Relaxed structures: Hg4SSe3

Biaxial strain was applied to Hg4SSe3 in the (0001) plane. Positive strain is tensile. The atoms and the rest of the lattice relaxed, so that the only stress is the imposed one.

Hg4SSe3 (P3m1), relaxed in AM05 (SIESTA):
{"group": "P3m1", "cell": {"a": 4.319, "c": 13.791}, "sites": [["Hg", "1b", "1/3", "2/3", 0.5048], ["Hg", "1b", "1/3", "2/3", 0.9933], ["Hg", "1c", "2/3", "1/3", 0.2494], ["Hg", "1c", "2/3", "1/3", 0.7599], ["S", "1b", "1/3", "2/3", 0.808], ["Se", "1b", "1/3", "2/3", 0.3111], ["Se", "1c", "2/3", "1/3", 0.0561], ["Se", "1c", "2/3", "1/3", 0.5657]]}

Hg4SSe3 (P3m1), -2.4% biaxial strain in the (0001) plane, relaxed in r2SCAN (VASP):
{"group": "P3m1", "cell": {"a": 4.228, "c": 14.501}, "sites": [["Hg", "1b", "1/3", "2/3", 0.4988], ["Hg", "1b", "1/3", "2/3", 0.9892], ["Hg", "1c", "2/3", "1/3", 0.244], ["Hg", "1c", "2/3", "1/3", 0.7546], ["S", "1b", "1/3", "2/3", 0.8136], ["Se", "1b", "1/3", "2/3", 0.316], ["Se", "1c", "2/3", "1/3", 0.0614], ["Se", "1c", "2/3", "1/3", 0.5707]]}

Hg4SSe3 (P3m1), -2.4% biaxial strain in the (0001) plane, relaxed in PBEsol (VASP):
{"group": "P3m1", "cell": {"a": 4.196, "c": 14.379}, "sites": [["Hg", "1b", "1/3", "2/3", 0.499], ["Hg", "1b", "1/3", "2/3", 0.9891], ["Hg", "1c", "2/3", "1/3", 0.2441], ["Hg", "1c", "2/3", "1/3", 0.755], ["S", "1b", "1/3", "2/3", 0.8133], ["Se", "1b", "1/3", "2/3", 0.3159], ["Se", "1c", "2/3", "1/3", 0.0612], ["Se", "1c", "2/3", "1/3", 0.5707]]}

Hg4SSe3 (P3m1), -2.4% biaxial strain in the (0001) plane, relaxed in AM05 (SIESTA):
{"group": "P3m1", "cell": {"a": 4.215, "c": 14.137}, "sites": [["Hg", "1b", "1/3", "2/3", 0.5011], ["Hg", "1b", "1/3", "2/3", 0.9904], ["Hg", "1c", "2/3", "1/3", 0.246], ["Hg", "1c", "2/3", "1/3", 0.7568], ["S", "1b", "1/3", "2/3", 0.8113], ["Se", "1b", "1/3", "2/3", 0.3143], ["Se", "1c", "2/3", "1/3", 0.0594], ["Se", "1c", "2/3", "1/3", 0.569]]}

Hg4SSe3 (P3m1), -1.2% biaxial strain in the (0001) plane, relaxed in r2SCAN (VASP):
{"group": "P3m1", "cell": {"a": 4.28, "c": 14.342}, "sites": [["Hg", "1b", "1/3", "2/3", 0.5004], ["Hg", "1b", "1/3", "2/3", 0.9907], ["Hg", "1c", "2/3", "1/3", 0.2456], ["Hg", "1c", "2/3", "1/3", 0.7561], ["S", "1b", "1/3", "2/3", 0.812], ["Se", "1b", "1/3", "2/3", 0.3145], ["Se", "1c", "2/3", "1/3", 0.0598], ["Se", "1c", "2/3", "1/3", 0.5691]]}

Hg4SSe3 (P3m1), -1.2% biaxial strain in the (0001) plane, relaxed in PBEsol (VASP):
{"group": "P3m1", "cell": {"a": 4.248, "c": 14.221}, "sites": [["Hg", "1b", "1/3", "2/3", 0.5006], ["Hg", "1b", "1/3", "2/3", 0.9906], ["Hg", "1c", "2/3", "1/3", 0.2457], ["Hg", "1c", "2/3", "1/3", 0.7565], ["S", "1b", "1/3", "2/3", 0.8118], ["Se", "1b", "1/3", "2/3", 0.3144], ["Se", "1c", "2/3", "1/3", 0.0596], ["Se", "1c", "2/3", "1/3", 0.5691]]}

Hg4SSe3 (P3m1), -1.2% biaxial strain in the (0001) plane, relaxed in AM05 (SIESTA):
{"group": "P3m1", "cell": {"a": 4.267, "c": 13.96}, "sites": [["Hg", "1b", "1/3", "2/3", 0.5029], ["Hg", "1b", "1/3", "2/3", 0.992], ["Hg", "1c", "2/3", "1/3", 0.2478], ["Hg", "1c", "2/3", "1/3", 0.7585], ["S", "1b", "1/3", "2/3", 0.8096], ["Se", "1b", "1/3", "2/3", 0.3126], ["Se", "1c", "2/3", "1/3", 0.0577], ["Se", "1c", "2/3", "1/3", 0.5673]]}

Hg4SSe3 (P3m1), +1.2% biaxial strain in the (0001) plane, relaxed in r2SCAN (VASP):
{"group": "P3m1", "cell": {"a": 4.384, "c": 14.039}, "sites": [["Hg", "1b", "1/3", "2/3", 0.5035], ["Hg", "1b", "1/3", "2/3", 0.9936], ["Hg", "1c", "2/3", "1/3", 0.2486], ["Hg", "1c", "2/3", "1/3", 0.7587], ["S", "1b", "1/3", "2/3", 0.8093], ["Se", "1b", "1/3", "2/3", 0.3116], ["Se", "1c", "2/3", "1/3", 0.0569], ["Se", "1c", "2/3", "1/3", 0.5662]]}

Hg4SSe3 (P3m1), +1.2% biaxial strain in the (0001) plane, relaxed in PBEsol (VASP):
{"group": "P3m1", "cell": {"a": 4.351, "c": 13.921}, "sites": [["Hg", "1b", "1/3", "2/3", 0.5035], ["Hg", "1b", "1/3", "2/3", 0.9935], ["Hg", "1c", "2/3", "1/3", 0.2486], ["Hg", "1c", "2/3", "1/3", 0.759], ["S", "1b", "1/3", "2/3", 0.8091], ["Se", "1b", "1/3", "2/3", 0.3115], ["Se", "1c", "2/3", "1/3", 0.0568], ["Se", "1c", "2/3", "1/3", 0.5663]]}

Hg4SSe3 (P3m1), +1.2% biaxial strain in the (0001) plane, relaxed in AM05 (SIESTA):
{"group": "P3m1", "cell": {"a": 4.371, "c": 13.622}, "sites": [["Hg", "1b", "1/3", "2/3", 0.5066], ["Hg", "1b", "1/3", "2/3", 0.9947], ["Hg", "1c", "2/3", "1/3", 0.2509], ["Hg", "1c", "2/3", "1/3", 0.7614], ["S", "1b", "1/3", "2/3", 0.8064], ["Se", "1b", "1/3", "2/3", 0.3097], ["Se", "1c", "2/3", "1/3", 0.0543], ["Se", "1c", "2/3", "1/3", 0.5643]]}

Hg4SSe3 (P3m1), +2.4% biaxial strain in the (0001) plane, relaxed in r2SCAN (VASP):
{"group": "P3m1", "cell": {"a": 4.436, "c": 13.896}, "sites": [["Hg", "1b", "1/3", "2/3", 0.5049], ["Hg", "1b", "1/3", "2/3", 0.9949], ["Hg", "1c", "2/3", "1/3", 0.2499], ["Hg", "1c", "2/3", "1/3", 0.7598], ["S", "1b", "1/3", "2/3", 0.8081], ["Se", "1b", "1/3", "2/3", 0.3103], ["Se", "1c", "2/3", "1/3", 0.0555], ["Se", "1c", "2/3", "1/3", 0.5649]]}

Hg4SSe3 (P3m1), +2.4% biaxial strain in the (0001) plane, relaxed in PBEsol (VASP):
{"group": "P3m1", "cell": {"a": 4.403, "c": 13.778}, "sites": [["Hg", "1b", "1/3", "2/3", 0.5048], ["Hg", "1b", "1/3", "2/3", 0.9948], ["Hg", "1c", "2/3", "1/3", 0.2499], ["Hg", "1c", "2/3", "1/3", 0.7601], ["S", "1b", "1/3", "2/3", 0.808], ["Se", "1b", "1/3", "2/3", 0.3103], ["Se", "1c", "2/3", "1/3", 0.0555], ["Se", "1c", "2/3", "1/3", 0.565]]}

Hg4SSe3 (P3m1), +2.4% biaxial strain in the (0001) plane, relaxed in AM05 (SIESTA):
{"group": "P3m1", "cell": {"a": 4.422, "c": 13.455}, "sites": [["Hg", "1b", "1/3", "2/3", 0.5083], ["Hg", "1b", "1/3", "2/3", 0.9959], ["Hg", "1c", "2/3", "1/3", 0.2522], ["Hg", "1c", "2/3", "1/3", 0.7632], ["S", "1b", "1/3", "2/3", 0.805], ["Se", "1b", "1/3", "2/3", 0.3082], ["Se", "1c", "2/3", "1/3", 0.0525], ["Se", "1c", "2/3", "1/3", 0.563]]}

Hg4SSe3 (P3m1), +2.4% biaxial strain in the (0001) plane, other dimensions held, relaxed in r2SCAN (VASP):
{"group": "P3m1", "cell": {"a": 4.436, "c": 14.188}, "sites": [["Hg", "1b", "1/3", "2/3", 0.5035], ["Hg", "1b", "1/3", "2/3", 0.9938], ["Hg", "1c", "2/3", "1/3", 0.2486], ["Hg", "1c", "2/3", "1/3", 0.7583], ["S", "1b", "1/3", "2/3", 0.8097], ["Se", "1b", "1/3", "2/3", 0.3115], ["Se", "1c", "2/3", "1/3", 0.0569], ["Se", "1c", "2/3", "1/3", 0.566]]}

Hg4SSe3 (P3m1), +2.4% biaxial strain in the (0001) plane, other dimensions held, relaxed in PBEsol (VASP):
{"group": "P3m1", "cell": {"a": 4.403, "c": 14.068}, "sites": [["Hg", "1b", "1/3", "2/3", 0.5035], ["Hg", "1b", "1/3", "2/3", 0.9937], ["Hg", "1c", "2/3", "1/3", 0.2486], ["Hg", "1c", "2/3", "1/3", 0.7586], ["S", "1b", "1/3", "2/3", 0.8096], ["Se", "1b", "1/3", "2/3", 0.3115], ["Se", "1c", "2/3", "1/3", 0.0568], ["Se", "1c", "2/3", "1/3", 0.566]]}

Hg4SSe3 (P3m1), +2.4% biaxial strain in the (0001) plane, other dimensions held, relaxed in AM05 (SIESTA):
{"group": "P3m1", "cell": {"a": 4.422, "c": 13.792}, "sites": [["Hg", "1b", "1/3", "2/3", 0.5061], ["Hg", "1b", "1/3", "2/3", 0.995], ["Hg", "1c", "2/3", "1/3", 0.2507], ["Hg", "1c", "2/3", "1/3", 0.7606], ["S", "1b", "1/3", "2/3", 0.8074], ["Se", "1b", "1/3", "2/3", 0.3097], ["Se", "1c", "2/3", "1/3", 0.0547], ["Se", "1c", "2/3", "1/3", 0.5641]]}
